Relaxed structures: In4AlGaN6

A uniaxial stress strained In4AlGaN6 along [100]. Positive strain is tensile. Indices refer to the conventional cell of the ordered crystal (Pm). The atoms and the rest of the lattice relaxed, so that the only stress is the imposed one.

In4AlGaN6 (Pm), -1% uniaxial strain along [100], relaxed in HSE06:
{"group": "Pm", "cell": {"a": 5.833, "b": 3.396, "c": 8.33, "beta": 90.16}, "sites": [["Al", "1a", 0.6641, 0, 0.3348], ["Ga", "1a", 0.3369, 0, 0.6666], ["In", "1a", 0.0004, 0, 0.0013], ["In", "1b", 0.1714, 0.5, 0.3423], ["In", "1b", 0.5011, 0.5, 0.0027], ["In", "1b", 0.8259, 0.5, 0.6557], ["N", "1a", 0.337, 0, 0.902], ["N", "1a", 0.6425, 0, 0.5628], ["N", "1a", 0.9748, 0, 0.2615], ["N", "1b", 0.1863, 0.5, 0.5985], ["N", "1b", 0.5259, 0.5, 0.2625], ["N", "1b", 0.8337, 0.5, 0.9093]]}

In4AlGaN6 (Pm), -1% uniaxial strain along [100], relaxed in PBEsol:
{"group": "Pm", "cell": {"a": 5.837, "b": 3.397, "c": 8.336, "beta": 90.16}, "sites": [["Al", "1a", 0.6634, 0, 0.3345], ["Ga", "1a", 0.337, 0, 0.6665], ["In", "1a", 0.0009, 0, 0.0016], ["In", "1b", 0.1715, 0.5, 0.3422], ["In", "1b", 0.5008, 0.5, 0.003], ["In", "1b", 0.8261, 0.5, 0.6556], ["N", "1a", 0.3371, 0, 0.9014], ["N", "1a", 0.6416, 0, 0.5626], ["N", "1a", 0.9744, 0, 0.2617], ["N", "1b", 0.1871, 0.5, 0.599], ["N", "1b", 0.5266, 0.5, 0.2627], ["N", "1b", 0.8338, 0.5, 0.9092]]}

In4AlGaN6 (Pm), -1% uniaxial strain along [100], relaxed in r2SCAN:
{"group": "Pm", "cell": {"a": 5.849, "b": 3.4, "c": 8.35, "beta": 90.09}, "sites": [["Al", "1a", 0.6636, 0, 0.3348], ["Ga", "1a", 0.3372, 0, 0.6664], ["In", "1a", 0.001, 0, 0.0015], ["In", "1b", 0.1714, 0.5, 0.3424], ["In", "1b", 0.501, 0.5, 0.0029], ["In", "1b", 0.826, 0.5, 0.6556], ["N", "1a", 0.3372, 0, 0.901], ["N", "1a", 0.6414, 0, 0.5621], ["N", "1a", 0.9734, 0, 0.262], ["N", "1b", 0.1872, 0.5, 0.5991], ["N", "1b", 0.5268, 0.5, 0.263], ["N", "1b", 0.8338, 0.5, 0.9092]]}

In4AlGaN6 (Pm), +1% uniaxial strain along [100], relaxed in HSE06:
{"group": "Pm", "cell": {"a": 5.951, "b": 3.368, "c": 8.301, "beta": 90.66}, "sites": [["Al", "1a", 0.6644, 0, 0.6649], ["Ga", "1a", 0.3374, 0, 0.3337], ["In", "1a", 0.0012, 0, 0.9993], ["In", "1b", 0.1724, 0.5, 0.6589], ["In", "1b", 0.5026, 0.5, 0.9981], ["In", "1b", 0.8278, 0.5, 0.345], ["N", "1a", 0.3355, 0, 0.097], ["N", "1a", 0.6422, 0, 0.436], ["N", "1a", 0.9736, 0, 0.7377], ["N", "1b", 0.1853, 0.5, 0.4016], ["N", "1b", 0.5251, 0.5, 0.7374], ["N", "1b", 0.8325, 0.5, 0.0904]]}

In4AlGaN6 (Pm), +1% uniaxial strain along [100], relaxed in PBEsol:
{"group": "Pm", "cell": {"a": 5.955, "b": 3.369, "c": 8.306, "beta": 90.66}, "sites": [["Al", "1a", 0.6637, 0, 0.6653], ["Ga", "1a", 0.3375, 0, 0.3338], ["In", "1a", 0.0018, 0, 0.999], ["In", "1b", 0.1725, 0.5, 0.659], ["In", "1b", 0.5025, 0.5, 0.9979], ["In", "1b", 0.828, 0.5, 0.3452], ["N", "1a", 0.3355, 0, 0.0977], ["N", "1a", 0.6412, 0, 0.4361], ["N", "1a", 0.973, 0, 0.7374], ["N", "1b", 0.186, 0.5, 0.4011], ["N", "1b", 0.5256, 0.5, 0.7371], ["N", "1b", 0.8326, 0.5, 0.0905]]}

In4AlGaN6 (Pm), +1% uniaxial strain along [100], relaxed in r2SCAN:
{"group": "Pm", "cell": {"a": 5.967, "b": 3.372, "c": 8.32, "beta": 90.73}, "sites": [["Al", "1a", 0.6638, 0, 0.665], ["Ga", "1a", 0.3377, 0, 0.3338], ["In", "1a", 0.0017, 0, 0.999], ["In", "1b", 0.1725, 0.5, 0.6588], ["In", "1b", 0.5026, 0.5, 0.998], ["In", "1b", 0.8278, 0.5, 0.3452], ["N", "1a", 0.3357, 0, 0.098], ["N", "1a", 0.6411, 0, 0.4366], ["N", "1a", 0.9722, 0, 0.7371], ["N", "1b", 0.1863, 0.5, 0.4011], ["N", "1b", 0.526, 0.5, 0.7369], ["N", "1b", 0.8326, 0.5, 0.0905]]}

In4AlGaN6 (Pm), +2% uniaxial strain along [100], relaxed in HSE06:
{"group": "Pm", "cell": {"a": 6.01, "b": 3.355, "c": 8.285, "beta": 91.01}, "sites": [["Al", "1a", 0.6645, 0, 0.6648], ["Ga", "1a", 0.3376, 0, 0.3338], ["In", "1a", 0.0016, 0, 0.9996], ["In", "1b", 0.1728, 0.5, 0.6595], ["In", "1b", 0.5034, 0.5, 0.9986], ["In", "1b", 0.8286, 0.5, 0.3454], ["N", "1a", 0.3348, 0, 0.0965], ["N", "1a", 0.6421, 0, 0.4353], ["N", "1a", 0.9731, 0, 0.7372], ["N", "1b", 0.1849, 0.5, 0.4016], ["N", "1b", 0.5247, 0.5, 0.7373], ["N", "1b", 0.832, 0.5, 0.0902]]}

In4AlGaN6 (Pm), +2% uniaxial strain along [100], relaxed in PBEsol:
{"group": "Pm", "cell": {"a": 6.014, "b": 3.356, "c": 8.29, "beta": 91.03}, "sites": [["Al", "1a", 0.6638, 0, 0.6652], ["Ga", "1a", 0.3377, 0, 0.3339], ["In", "1a", 0.0022, 0, 0.9993], ["In", "1b", 0.173, 0.5, 0.6596], ["In", "1b", 0.5033, 0.5, 0.9984], ["In", "1b", 0.8289, 0.5, 0.3456], ["N", "1a", 0.3348, 0, 0.0972], ["N", "1a", 0.6411, 0, 0.4354], ["N", "1a", 0.9725, 0, 0.7369], ["N", "1b", 0.1856, 0.5, 0.4012], ["N", "1b", 0.5251, 0.5, 0.737], ["N", "1b", 0.8321, 0.5, 0.0903]]}

In4AlGaN6 (Pm), +2% uniaxial strain along [100], relaxed in r2SCAN:
{"group": "Pm", "cell": {"a": 6.026, "b": 3.359, "c": 8.304, "beta": 91.09}, "sites": [["Al", "1a", 0.6639, 0, 0.6649], ["Ga", "1a", 0.3379, 0, 0.334], ["In", "1a", 0.0021, 0, 0.9994], ["In", "1b", 0.1729, 0.5, 0.6595], ["In", "1b", 0.5034, 0.5, 0.9985], ["In", "1b", 0.8287, 0.5, 0.3456], ["N", "1a", 0.335, 0, 0.0975], ["N", "1a", 0.6409, 0, 0.4359], ["N", "1a", 0.9716, 0, 0.7366], ["N", "1b", 0.1858, 0.5, 0.4011], ["N", "1b", 0.5256, 0.5, 0.7368], ["N", "1b", 0.8321, 0.5, 0.0903]]}

In4AlGaN6 (Pm), +2% uniaxial strain along [100], other dimensions held, relaxed in HSE06:
{"group": "Pm", "cell": {"a": 6.01, "b": 3.381, "c": 8.316, "beta": 90.27}, "sites": [["Al", "1a", 0.6641, 0, 0.6648], ["Ga", "1a", 0.3378, 0, 0.3337], ["In", "1a", 0.002, 0, 0.9997], ["In", "1b", 0.1722, 0.5, 0.6594], ["In", "1b", 0.5039, 0.5, 0.9987], ["In", "1b", 0.8288, 0.5, 0.3452], ["N", "1a", 0.335, 0, 0.0965], ["N", "1a", 0.6422, 0, 0.4354], ["N", "1a", 0.9725, 0, 0.7374], ["N", "1b", 0.1852, 0.5, 0.4017], ["N", "1b", 0.524, 0.5, 0.7373], ["N", "1b", 0.8323, 0.5, 0.09]]}

In4AlGaN6 (Pm), +2% uniaxial strain along [100], other dimensions held, relaxed in PBEsol:
{"group": "Pm", "cell": {"a": 6.013, "b": 3.383, "c": 8.322, "beta": 90.27}, "sites": [["Al", "1a", 0.6634, 0, 0.6651], ["Ga", "1a", 0.338, 0, 0.3338], ["In", "1a", 0.0026, 0, 0.9994], ["In", "1b", 0.1723, 0.5, 0.6595], ["In", "1b", 0.5038, 0.5, 0.9986], ["In", "1b", 0.829, 0.5, 0.3454], ["N", "1a", 0.3351, 0, 0.0972], ["N", "1a", 0.6412, 0, 0.4355], ["N", "1a", 0.9718, 0, 0.7372], ["N", "1b", 0.1859, 0.5, 0.4012], ["N", "1b", 0.5245, 0.5, 0.737], ["N", "1b", 0.8324, 0.5, 0.0901]]}

In4AlGaN6 (Pm), +2% uniaxial strain along [100], other dimensions held, relaxed in r2SCAN:
{"group": "Pm", "cell": {"a": 6.026, "b": 3.385, "c": 8.336, "beta": 90.34}, "sites": [["Al", "1a", 0.6635, 0, 0.6648], ["Ga", "1a", 0.3382, 0, 0.3339], ["In", "1a", 0.0025, 0, 0.9994], ["In", "1b", 0.1722, 0.5, 0.6593], ["In", "1b", 0.5039, 0.5, 0.9986], ["In", "1b", 0.8288, 0.5, 0.3454], ["N", "1a", 0.3352, 0, 0.0975], ["N", "1a", 0.6411, 0, 0.436], ["N", "1a", 0.971, 0, 0.7369], ["N", "1b", 0.1862, 0.5, 0.4012], ["N", "1b", 0.5249, 0.5, 0.7368], ["N", "1b", 0.8324, 0.5, 0.0902]]}
